Relaxed structures: Ba2SrCaTi4O12

In Ba2SrCaTi4O12, every Ba atom was replaced by Sn or Pb. Each began in the structure of Ba2SrCaTi4O12, and the atoms and the lattice relaxed within its symmetry.

Pb2SrCaTi4O12 (I4/mmm), held on the lattice of Ba2SrCaTi4O12, relaxed in LDA:
{"group": "I4/mmm", "cell": {"a": 5.493, "c": 15.512}, "sites": [["Ca", "2a", 0, 0, 0], ["O", "4c", 0, 0.5, 0], ["O", "4d", 0, 0.5, 0.25], ["O", "16m", 0.2477, 0.2477, 0.1208], ["Pb", "4e", 0, 0, 0.2461], ["Sr", "2b", 0, 0, 0.5], ["Ti", "8g", 0, 0.5, 0.1232]]}
